Relaxed structures: LiTiO2

In LiTiO2, one O atom in 14 was replaced by N or Cl. All runs used one cell of 28 atoms, in which the atoms and the lattice relaxed.

N substituting for O in LiTiO2 (R-3m), 1 in 14, relaxed in PBEsol (Quantum ESPRESSO):
{"group": "R3", "cell": {"a": 7.653, "c": 14.772}, "sites": [["Li", "3a", 0, 0, 0.857], ["Li", "9b", 0.0472, 0.2391, 0.5236], ["Li", "9b", 0.1451, 0.7148, 0.8562], ["N", "3a", 0, 0, 0.1014], ["O", "3a", 0, 0, 0.6119], ["O", "9b", 0.0441, 0.2345, 0.7689], ["O", "9b", 0.0501, 0.2391, 0.2801], ["O", "9b", 0.1437, 0.7152, 0.6097], ["O", "9b", 0.1448, 0.7123, 0.1033], ["Ti", "3a", 0, 0, 0.3567], ["Ti", "9b", 0.0483, 0.2317, 0.0256], ["Ti", "9b", 0.138, 0.7092, 0.357]]}

Cl substituting for O in LiTiO2 (R-3m), 1 in 14, relaxed in PBEsol (Quantum ESPRESSO):
{"group": "R3", "cell": {"a": 7.694, "c": 15.158}, "sites": [["Cl", "3a", 0, 0, 0.7054], ["Li", "3a", 0, 0, 0.4275], ["Li", "9b", 0.0361, 0.2353, 0.0938], ["Li", "9b", 0.0982, 0.7208, 0.429], ["O", "3a", 0, 0, 0.1835], ["O", "9b", 0.0427, 0.2327, 0.3379], ["O", "9b", 0.0524, 0.2435, 0.8539], ["O", "9b", 0.1435, 0.7081, 0.6714], ["O", "9b", 0.1449, 0.7207, 0.1788], ["Ti", "3a", 0, 0, 0.9263], ["Ti", "9b", 0.0491, 0.2306, 0.5935], ["Ti", "9b", 0.1391, 0.7081, 0.9274]]}
